Relaxed structures: MnBi2Te4

Biaxial strain was applied to a sheet of MnBi2Te4 in its plane. Positive strain is tensile. Only the atoms relaxed in the strained cells.

A sheet of MnBi2Te4, -0.8% biaxial strain in its plane, spin-polarized, relaxed in PBEsol (GPAW):
7
Lattice="4.2172 0 0 -2.1086 3.6522 0 0 0 23.797" pbc="T T F"
Te 0 0 6.471
Bi 2.109 1.217 8.235
Te 0 2.435 10.395
Mn 0 0 11.898
Te 2.109 1.217 13.402
Bi 0 2.435 15.562
Te 0 0 17.326

A sheet of MnBi2Te4, +0.8% biaxial strain in its plane, spin-polarized, relaxed in PBEsol (GPAW):
7
Lattice="4.2852 0 0 -2.1426 3.7111 0 0 0 23.797" pbc="T T F"
Te 0 0 6.564
Bi 2.143 1.237 8.291
Te 0 2.474 10.42
Mn 0 0 11.898
Te 2.143 1.237 13.377
Bi 0 2.474 15.506
Te 0 0 17.233

A sheet of MnBi2Te4, +1.6% biaxial strain in its plane, spin-polarized, relaxed in PBEsol (GPAW):
7
Lattice="4.3192 0 0 -2.1596 3.7405 0 0 0 23.797" pbc="T T F"
Te 0 0 6.61
Bi 2.16 1.247 8.319
Te 0 2.494 10.432
Mn 0 0 11.898
Te 2.16 1.247 13.365
Bi 0 2.494 15.478
Te 0 0 17.187
